Relaxed structures: BaSrCa2P2O

A uniaxial stress strained BaSrCa2P2O along [001]. Positive strain is tensile. The atoms and the rest of the lattice relaxed, so that the only stress is the imposed one.

BaSrCa2P2O (I4mm), relaxed in LDA (VASP):
{"group": "I4mm", "cell": {"a": 4.517, "c": 15.938}, "sites": [["Ba", "2a", 0, 0, 0.0033], ["Ca", "4b", 0, 0.5, 0.3276], ["O", "2a", 0, 0, 0.8204], ["P", "2a", 0, 0, 0.2018], ["P", "2a", 0, 0, 0.4559], ["Sr", "2a", 0, 0, 0.6615]]}

BaSrCa2P2O (I4mm), relaxed in TM (VASP):
{"group": "I4mm", "cell": {"a": 4.599, "c": 16.174}, "sites": [["Ba", "2a", 0, 0, 0.0033], ["Ca", "4b", 0, 0.5, 0.3277], ["O", "2a", 0, 0, 0.8208], ["P", "2a", 0, 0, 0.2018], ["P", "2a", 0, 0, 0.4562], ["Sr", "2a", 0, 0, 0.6608]]}

BaSrCa2P2O (I4mm), relaxed in HISS (our DFT code):
{"group": "I4mm", "cell": {"a": 4.593, "c": 16.25}, "sites": [["Ba", "2a", 0, 0, 0.0033], ["Ca", "4b", 0, 0.5, 0.3275], ["O", "2a", 0, 0, 0.8203], ["P", "2a", 0, 0, 0.2011], ["P", "2a", 0, 0, 0.4562], ["Sr", "2a", 0, 0, 0.6622]]}

BaSrCa2P2O (I4mm), -1% uniaxial strain along [001], relaxed in HSE06 (our DFT code):
{"group": "I4mm", "cell": {"a": 4.608, "c": 16.124}, "sites": [["Ba", "2a", 0, 0, 0.0034], ["Ca", "4b", 0, 0.5, 0.3274], ["O", "2a", 0, 0, 0.8205], ["P", "2a", 0, 0, 0.2013], ["P", "2a", 0, 0, 0.4568], ["Sr", "2a", 0, 0, 0.6613]]}

BaSrCa2P2O (I4mm), -1% uniaxial strain along [001], relaxed in PBEsol (our DFT code):
{"group": "I4mm", "cell": {"a": 4.566, "c": 15.946}, "sites": [["Ba", "2a", 0, 0, 0.0035], ["Ca", "4b", 0, 0.5, 0.3276], ["O", "2a", 0, 0, 0.8204], ["P", "2a", 0, 0, 0.2017], ["P", "2a", 0, 0, 0.4566], ["Sr", "2a", 0, 0, 0.6608]]}

BaSrCa2P2O (I4mm), -1% uniaxial strain along [001], relaxed in r2SCAN (our DFT code):
{"group": "I4mm", "cell": {"a": 4.612, "c": 16.135}, "sites": [["Ba", "2a", 0, 0, 0.0033], ["Ca", "4b", 0, 0.5, 0.3275], ["O", "2a", 0, 0, 0.8205], ["P", "2a", 0, 0, 0.2018], ["P", "2a", 0, 0, 0.4564], ["Sr", "2a", 0, 0, 0.6613]]}

BaSrCa2P2O (I4mm), -1% uniaxial strain along [001], relaxed in LDA (VASP):
{"group": "I4mm", "cell": {"a": 4.525, "c": 15.779}, "sites": [["Ba", "2a", 0, 0, 0.0032], ["Ca", "4b", 0, 0.5, 0.3276], ["O", "2a", 0, 0, 0.8207], ["P", "2a", 0, 0, 0.202], ["P", "2a", 0, 0, 0.4564], ["Sr", "2a", 0, 0, 0.6607]]}

BaSrCa2P2O (I4mm), -1% uniaxial strain along [001], relaxed in TM (VASP):
{"group": "I4mm", "cell": {"a": 4.607, "c": 16.012}, "sites": [["Ba", "2a", 0, 0, 0.0033], ["Ca", "4b", 0, 0.5, 0.3275], ["O", "2a", 0, 0, 0.8211], ["P", "2a", 0, 0, 0.2021], ["P", "2a", 0, 0, 0.4568], ["Sr", "2a", 0, 0, 0.66]]}

BaSrCa2P2O (I4mm), -1% uniaxial strain along [001], relaxed in HISS (our DFT code):
{"group": "I4mm", "cell": {"a": 4.601, "c": 16.087}, "sites": [["Ba", "2a", 0, 0, 0.0032], ["Ca", "4b", 0, 0.5, 0.3274], ["O", "2a", 0, 0, 0.8206], ["P", "2a", 0, 0, 0.2013], ["P", "2a", 0, 0, 0.4568], ["Sr", "2a", 0, 0, 0.6614]]}

BaSrCa2P2O (I4mm), -0.5% uniaxial strain along [001], relaxed in HSE06 (our DFT code):
{"group": "I4mm", "cell": {"a": 4.604, "c": 16.205}, "sites": [["Ba", "2a", 0, 0, 0.0035], ["Ca", "4b", 0, 0.5, 0.3275], ["O", "2a", 0, 0, 0.8203], ["P", "2a", 0, 0, 0.2012], ["P", "2a", 0, 0, 0.4565], ["Sr", "2a", 0, 0, 0.6617]]}

BaSrCa2P2O (I4mm), -0.5% uniaxial strain along [001], relaxed in PBEsol (our DFT code):
{"group": "I4mm", "cell": {"a": 4.562, "c": 16.026}, "sites": [["Ba", "2a", 0, 0, 0.0036], ["Ca", "4b", 0, 0.5, 0.3276], ["O", "2a", 0, 0, 0.8202], ["P", "2a", 0, 0, 0.2016], ["P", "2a", 0, 0, 0.4564], ["Sr", "2a", 0, 0, 0.6613]]}

BaSrCa2P2O (I4mm), -0.5% uniaxial strain along [001], relaxed in r2SCAN (our DFT code):
{"group": "I4mm", "cell": {"a": 4.608, "c": 16.217}, "sites": [["Ba", "2a", 0, 0, 0.0034], ["Ca", "4b", 0, 0.5, 0.3275], ["O", "2a", 0, 0, 0.8203], ["P", "2a", 0, 0, 0.2017], ["P", "2a", 0, 0, 0.4561], ["Sr", "2a", 0, 0, 0.6617]]}

BaSrCa2P2O (I4mm), -0.5% uniaxial strain along [001], relaxed in LDA (VASP):
{"group": "I4mm", "cell": {"a": 4.521, "c": 15.858}, "sites": [["Ba", "2a", 0, 0, 0.0032], ["Ca", "4b", 0, 0.5, 0.3276], ["O", "2a", 0, 0, 0.8205], ["P", "2a", 0, 0, 0.2019], ["P", "2a", 0, 0, 0.4562], ["Sr", "2a", 0, 0, 0.6611]]}

BaSrCa2P2O (I4mm), -0.5% uniaxial strain along [001], relaxed in TM (VASP):
{"group": "I4mm", "cell": {"a": 4.603, "c": 16.093}, "sites": [["Ba", "2a", 0, 0, 0.0033], ["Ca", "4b", 0, 0.5, 0.3276], ["O", "2a", 0, 0, 0.821], ["P", "2a", 0, 0, 0.2019], ["P", "2a", 0, 0, 0.4565], ["Sr", "2a", 0, 0, 0.6604]]}

BaSrCa2P2O (I4mm), -0.5% uniaxial strain along [001], relaxed in HISS (our DFT code):
{"group": "I4mm", "cell": {"a": 4.597, "c": 16.168}, "sites": [["Ba", "2a", 0, 0, 0.0033], ["Ca", "4b", 0, 0.5, 0.3275], ["O", "2a", 0, 0, 0.8205], ["P", "2a", 0, 0, 0.2012], ["P", "2a", 0, 0, 0.4566], ["Sr", "2a", 0, 0, 0.6618]]}

BaSrCa2P2O (I4mm), +0.5% uniaxial strain along [001], relaxed in HSE06 (our DFT code):
{"group": "I4mm", "cell": {"a": 4.596, "c": 16.368}, "sites": [["Ba", "2a", 0, 0, 0.0036], ["Ca", "4b", 0, 0.5, 0.3275], ["O", "2a", 0, 0, 0.8199], ["P", "2a", 0, 0, 0.2011], ["P", "2a", 0, 0, 0.4558], ["Sr", "2a", 0, 0, 0.6627]]}

BaSrCa2P2O (I4mm), +0.5% uniaxial strain along [001], relaxed in PBEsol (our DFT code):
{"group": "I4mm", "cell": {"a": 4.554, "c": 16.187}, "sites": [["Ba", "2a", 0, 0, 0.0037], ["Ca", "4b", 0, 0.5, 0.3276], ["O", "2a", 0, 0, 0.8198], ["P", "2a", 0, 0, 0.2015], ["P", "2a", 0, 0, 0.4557], ["Sr", "2a", 0, 0, 0.6622]]}

BaSrCa2P2O (I4mm), +0.5% uniaxial strain along [001], relaxed in r2SCAN (our DFT code):
{"group": "I4mm", "cell": {"a": 4.6, "c": 16.38}, "sites": [["Ba", "2a", 0, 0, 0.0035], ["Ca", "4b", 0, 0.5, 0.3276], ["O", "2a", 0, 0, 0.82], ["P", "2a", 0, 0, 0.2015], ["P", "2a", 0, 0, 0.4554], ["Sr", "2a", 0, 0, 0.6627]]}

BaSrCa2P2O (I4mm), +0.5% uniaxial strain along [001], relaxed in LDA (VASP):
{"group": "I4mm", "cell": {"a": 4.513, "c": 16.018}, "sites": [["Ba", "2a", 0, 0, 0.0034], ["Ca", "4b", 0, 0.5, 0.3277], ["O", "2a", 0, 0, 0.8202], ["P", "2a", 0, 0, 0.2017], ["P", "2a", 0, 0, 0.4556], ["Sr", "2a", 0, 0, 0.662]]}

BaSrCa2P2O (I4mm), +0.5% uniaxial strain along [001], relaxed in TM (VASP):
{"group": "I4mm", "cell": {"a": 4.595, "c": 16.255}, "sites": [["Ba", "2a", 0, 0, 0.0033], ["Ca", "4b", 0, 0.5, 0.3277], ["O", "2a", 0, 0, 0.8207], ["P", "2a", 0, 0, 0.2017], ["P", "2a", 0, 0, 0.4559], ["Sr", "2a", 0, 0, 0.6612]]}

BaSrCa2P2O (I4mm), +0.5% uniaxial strain along [001], relaxed in HISS (our DFT code):
{"group": "I4mm", "cell": {"a": 4.589, "c": 16.331}, "sites": [["Ba", "2a", 0, 0, 0.0034], ["Ca", "4b", 0, 0.5, 0.3275], ["O", "2a", 0, 0, 0.8201], ["P", "2a", 0, 0, 0.201], ["P", "2a", 0, 0, 0.4559], ["Sr", "2a", 0, 0, 0.6627]]}

BaSrCa2P2O (I4mm), +1% uniaxial strain along [001], relaxed in HSE06 (our DFT code) (doubtful: two programs disagree under PBEsol):
{"group": "I4mm", "cell": {"a": 4.592, "c": 16.45}, "sites": [["Ba", "2a", 0, 0, 0.0037], ["Ca", "4b", 0, 0.5, 0.3276], ["O", "2a", 0, 0, 0.8197], ["P", "2a", 0, 0, 0.201], ["P", "2a", 0, 0, 0.4554], ["Sr", "2a", 0, 0, 0.6632]]}

BaSrCa2P2O (I4mm), +1% uniaxial strain along [001], relaxed in PBEsol (our DFT code) (doubtful: two programs disagree under PBEsol):
{"group": "I4mm", "cell": {"a": 4.55, "c": 16.268}, "sites": [["Ba", "2a", 0, 0, 0.0038], ["Ca", "4b", 0, 0.5, 0.3277], ["O", "2a", 0, 0, 0.8196], ["P", "2a", 0, 0, 0.2014], ["P", "2a", 0, 0, 0.4554], ["Sr", "2a", 0, 0, 0.6627]]}

BaSrCa2P2O (I4mm), +1% uniaxial strain along [001], relaxed in r2SCAN (our DFT code) (doubtful: two programs disagree under PBEsol):
{"group": "I4mm", "cell": {"a": 4.596, "c": 16.461}, "sites": [["Ba", "2a", 0, 0, 0.0035], ["Ca", "4b", 0, 0.5, 0.3276], ["O", "2a", 0, 0, 0.8198], ["P", "2a", 0, 0, 0.2015], ["P", "2a", 0, 0, 0.455], ["Sr", "2a", 0, 0, 0.6632]]}

BaSrCa2P2O (I4mm), +1% uniaxial strain along [001], relaxed in LDA (VASP):
{"group": "I4mm", "cell": {"a": 4.509, "c": 16.097}, "sites": [["Ba", "2a", 0, 0, 0.0034], ["Ca", "4b", 0, 0.5, 0.3277], ["O", "2a", 0, 0, 0.82], ["P", "2a", 0, 0, 0.2016], ["P", "2a", 0, 0, 0.4553], ["Sr", "2a", 0, 0, 0.6625]]}

BaSrCa2P2O (I4mm), +1% uniaxial strain along [001], relaxed in TM (VASP):
{"group": "I4mm", "cell": {"a": 4.591, "c": 16.336}, "sites": [["Ba", "2a", 0, 0, 0.0033], ["Ca", "4b", 0, 0.5, 0.3277], ["O", "2a", 0, 0, 0.8205], ["P", "2a", 0, 0, 0.2017], ["P", "2a", 0, 0, 0.4556], ["Sr", "2a", 0, 0, 0.6617]]}

BaSrCa2P2O (I4mm), +1% uniaxial strain along [001], relaxed in HISS (our DFT code):
{"group": "I4mm", "cell": {"a": 4.585, "c": 16.412}, "sites": [["Ba", "2a", 0, 0, 0.0034], ["Ca", "4b", 0, 0.5, 0.3276], ["O", "2a", 0, 0, 0.8199], ["P", "2a", 0, 0, 0.201], ["P", "2a", 0, 0, 0.4555], ["Sr", "2a", 0, 0, 0.6632]]}

BaSrCa2P2O (I4mm), +1% uniaxial strain along [001], other dimensions held, relaxed in HSE06 (our DFT code):
{"group": "I4mm", "cell": {"a": 4.6, "c": 16.45}, "sites": [["Ba", "2a", 0, 0, 0.0036], ["Ca", "4b", 0, 0.5, 0.3275], ["O", "2a", 0, 0, 0.8197], ["P", "2a", 0, 0, 0.2011], ["P", "2a", 0, 0, 0.4554], ["Sr", "2a", 0, 0, 0.6632]]}

BaSrCa2P2O (I4mm), +1% uniaxial strain along [001], other dimensions held, relaxed in PBEsol (our DFT code):
{"group": "I4mm", "cell": {"a": 4.558, "c": 16.268}, "sites": [["Ba", "2a", 0, 0, 0.0037], ["Ca", "4b", 0, 0.5, 0.3276], ["O", "2a", 0, 0, 0.8197], ["P", "2a", 0, 0, 0.2014], ["P", "2a", 0, 0, 0.4554], ["Sr", "2a", 0, 0, 0.6627]]}

BaSrCa2P2O (I4mm), +1% uniaxial strain along [001], other dimensions held, relaxed in r2SCAN (our DFT code):
{"group": "I4mm", "cell": {"a": 4.604, "c": 16.461}, "sites": [["Ba", "2a", 0, 0, 0.0034], ["Ca", "4b", 0, 0.5, 0.3276], ["O", "2a", 0, 0, 0.8198], ["P", "2a", 0, 0, 0.2015], ["P", "2a", 0, 0, 0.455], ["Sr", "2a", 0, 0, 0.6633]]}

BaSrCa2P2O (I4mm), +1% uniaxial strain along [001], other dimensions held, relaxed in LDA (VASP):
{"group": "I4mm", "cell": {"a": 4.517, "c": 16.097}, "sites": [["Ba", "2a", 0, 0, 0.0033], ["Ca", "4b", 0, 0.5, 0.3277], ["O", "2a", 0, 0, 0.82], ["P", "2a", 0, 0, 0.2017], ["P", "2a", 0, 0, 0.4553], ["Sr", "2a", 0, 0, 0.6625]]}

BaSrCa2P2O (I4mm), +1% uniaxial strain along [001], other dimensions held, relaxed in TM (VASP):
{"group": "I4mm", "cell": {"a": 4.598, "c": 16.336}, "sites": [["Ba", "2a", 0, 0, 0.0033], ["Ca", "4b", 0, 0.5, 0.3277], ["O", "2a", 0, 0, 0.8206], ["P", "2a", 0, 0, 0.2017], ["P", "2a", 0, 0, 0.4556], ["Sr", "2a", 0, 0, 0.6617]]}

BaSrCa2P2O (I4mm), +1% uniaxial strain along [001], other dimensions held, relaxed in HISS (our DFT code):
{"group": "I4mm", "cell": {"a": 4.593, "c": 16.412}, "sites": [["Ba", "2a", 0, 0, 0.0033], ["Ca", "4b", 0, 0.5, 0.3275], ["O", "2a", 0, 0, 0.82], ["P", "2a", 0, 0, 0.201], ["P", "2a", 0, 0, 0.4555], ["Sr", "2a", 0, 0, 0.6633]]}
